Relaxed structures: Ba5Sr4Mg

Films of Ba5Sr4Mg with (101) faces were cut to different thicknesses. Each has the bulk's composition, and bare surfaces. Indices refer to the conventional cell of the ordered crystal (P4/mmm). The in-plane lattice was held at the bulk's, and all atoms relaxed.

Ba5Sr4Mg (P4/mmm), relaxed in PBEsol:
{"group": "P4/mmm", "cell": {"a": 4.34, "c": 27.963}, "sites": [["Ba", "1a", 0, 0, 0], ["Ba", "2g", 0, 0, 0.2123], ["Ba", "2g", 0, 0, 0.4274], ["Mg", "1d", 0.5, 0.5, 0.5], ["Sr", "2h", 0.5, 0.5, 0.106], ["Sr", "2h", 0.5, 0.5, 0.3191]]}

The (101) surface of Ba5Sr4Mg (P4/mmm), 8.6 Å film, relaxed in r2SCAN:
20
Lattice="29.5739 0 0 0 4.4557 0 0 0 20.9537" pbc="T T F"
Sr 2.205 2.228 6.201
Ba 16.604 0 6.584
Sr 9.692 2.228 7.451
Ba 23.091 0 8.023
Ba 28.17 0 8.092
Mg 13.805 2.228 8.123
Ba 5.564 0 8.526
Sr 19.413 2.228 9.484
Sr 1.93 2.228 10.149
Ba 11.788 0 10.424
Ba 15.7 0 10.53
Sr 25.557 2.228 10.805
Sr 8.074 2.228 11.469
Ba 21.924 0 12.427
Mg 13.683 2.228 12.831
Ba 4.396 0 12.931
Ba 28.892 0 12.861
Sr 17.795 2.228 13.503
Ba 10.883 0 14.37
Sr 25.283 2.228 14.752

The (101) surface of Ba5Sr4Mg (P4/mmm), 8.6 Å film, relaxed in PBEsol:
20
Lattice="28.2981 0 0 0 4.3398 0 0 0 20.9537" pbc="T T F"
Sr 2.207 2.17 6.342
Ba 15.959 0 6.626
Sr 9.189 2.17 7.546
Ba 22.113 0 7.968
Ba 27.021 0 8.15
Mg 13.224 2.17 8.179
Ba 5.314 0 8.701
Sr 18.595 2.17 9.445
Sr 1.852 2.17 10.224
Ba 11.227 0 10.44
Ba 15.075 0 10.514
Sr 24.45 2.17 10.73
Sr 7.707 2.17 11.509
Ba 20.988 0 12.253
Ba 27.579 0 12.804
Mg 13.078 2.17 12.775
Ba 4.189 0 12.986
Sr 17.113 2.17 13.408
Ba 10.343 0 14.328
Sr 24.094 2.17 14.612

The (101) surface of Ba5Sr4Mg (P4/mmm), 12.9 Å film, relaxed in r2SCAN:
30
Lattice="29.5739 0 0 0 4.4557 0 0 0 25.2421" pbc="T T F"
Ba 15.176 0 6.025
Ba 22.833 0 6.786
Sr 3.935 2.228 7.279
Sr 8.913 2.228 7.533
Mg 12.909 2.228 8.095
Sr 18.869 2.228 8.062
Ba 29.553 0 8.355
Sr 25.652 2.228 9.642
Ba 6.173 0 10.147
Ba 15.232 0 10.142
Ba 11.129 0 10.539
Ba 21.895 0 10.819
Sr 2.418 2.228 11.331
Sr 18.372 2.228 12.254
Ba 28.183 0 12.621
Mg 13.396 2.228 12.621
Sr 8.421 2.228 12.988
Sr 24.374 2.228 13.911
Ba 4.897 0 14.423
Ba 15.664 0 14.703
Ba 11.561 0 15.101
Ba 20.619 0 15.095
Sr 1.141 2.228 15.601
Ba 26.813 0 16.888
Mg 13.883 2.228 17.148
Sr 7.923 2.228 17.18
Sr 17.88 2.228 17.709
Sr 22.857 2.228 17.963
Ba 3.959 0 18.456
Ba 11.616 0 19.217

The (101) surface of Ba5Sr4Mg (P4/mmm), 12.9 Å film, relaxed in PBEsol:
30
Lattice="28.2981 0 0 0 4.3398 0 0 0 25.2421" pbc="T T F"
Ba 14.651 0 6.163
Ba 21.937 0 6.928
Sr 3.766 2.17 7.414
Sr 8.513 2.17 7.631
Mg 12.39 2.17 8.192
Sr 18.122 2.17 8.173
Ba 28.239 0 8.451
Sr 24.547 2.17 9.752
Ba 5.907 0 10.207
Ba 14.635 0 10.196
Ba 10.599 0 10.577
Ba 20.954 0 10.856
Sr 2.322 2.17 11.357
Sr 17.6 2.17 12.27
Ba 26.967 0 12.621
Mg 12.818 2.17 12.621
Sr 8.036 2.17 12.972
Sr 23.314 2.17 13.885
Ba 4.683 0 14.386
Ba 15.037 0 14.666
Ba 11.001 0 15.046
Ba 19.729 0 15.035
Sr 1.089 2.17 15.49
Ba 25.696 0 16.791
Sr 7.515 2.17 17.069
Mg 13.247 2.17 17.05
Sr 17.124 2.17 17.611
Sr 21.87 2.17 17.828
Ba 3.699 0 18.314
Ba 10.986 0 19.079

The (101) surface of Ba5Sr4Mg (P4/mmm), 17.2 Å film, relaxed in r2SCAN:
40
Lattice="29.5739 0 0 0 4.4557 0 0 0 29.5305" pbc="T T F"
Ba 16.15 0 6.382
Sr 3.111 2.228 6.675
Ba 22.607 0 7.217
Sr 9.276 2.228 7.348
Ba 28.963 0 8.054
Mg 13.566 2.228 8.133
Sr 19.116 2.228 8.936
Ba 5.838 0 9.243
Sr 25.471 2.228 9.873
Ba 11.44 0 10.236
Ba 15.531 0 10.532
Sr 2.183 2.228 10.766
Ba 22.013 0 11.497
Sr 8.213 2.228 12.01
Ba 28.278 0 12.489
Mg 13.251 2.228 12.574
Sr 18.517 2.228 13.194
Ba 4.76 0 13.629
Sr 24.799 2.228 14.237
Ba 11.009 0 14.581
Ba 15.088 0 14.95
Sr 1.298 2.228 15.293
Ba 21.337 0 15.901
Sr 7.58 2.228 16.336
Ba 27.392 0 17.042
Mg 12.846 2.228 16.957
Sr 17.884 2.228 17.521
Ba 4.084 0 18.034
Sr 23.914 2.228 18.764
Ba 10.566 0 18.998
Ba 14.656 0 19.294
Sr 0.626 2.228 19.658
Ba 20.259 0 20.287
Sr 6.981 2.228 20.595
Mg 12.531 2.228 21.398
Ba 26.708 0 21.477
Sr 16.821 2.228 22.182
Ba 3.49 0 22.313
Sr 22.986 2.228 22.855
Ba 9.947 0 23.149

The (101) surface of Ba5Sr4Mg (P4/mmm), 17.2 Å film, relaxed in PBEsol:
40
Lattice="28.2981 0 0 0 4.3398 0 0 0 29.5305" pbc="T T F"
Ba 15.602 0 6.553
Sr 3.084 2.17 6.869
Ba 21.712 0 7.383
Sr 8.852 2.17 7.439
Ba 27.731 0 8.179
Mg 12.97 2.17 8.225
Sr 18.359 2.17 9.1
Ba 5.643 0 9.413
Sr 24.423 2.17 10.006
Ba 10.846 0 10.307
Ba 14.878 0 10.59
Sr 2.12 2.17 10.846
Ba 21.117 0 11.567
Sr 7.834 2.17 12.14
Ba 27.099 0 12.533
Mg 12.645 2.17 12.61
Sr 17.752 2.17 13.203
Ba 4.523 0 13.687
Sr 23.762 2.17 14.233
Ba 10.493 0 14.606
Ba 14.478 0 14.924
Sr 1.209 2.17 15.298
Ba 20.448 0 15.844
Sr 7.22 2.17 16.327
Mg 12.327 2.17 16.92
Ba 26.17 0 16.998
Sr 17.138 2.17 17.39
Ba 3.854 0 17.964
Sr 22.851 2.17 18.684
Ba 10.093 0 18.94
Ba 14.125 0 19.224
Sr 0.548 2.17 19.525
Ba 19.328 0 20.117
Sr 6.612 2.17 20.431
Mg 12.001 2.17 21.305
Ba 25.538 0 21.352
Ba 3.259 0 22.147
Sr 16.12 2.17 22.091
Sr 21.887 2.17 22.662
Ba 9.369 0 22.978
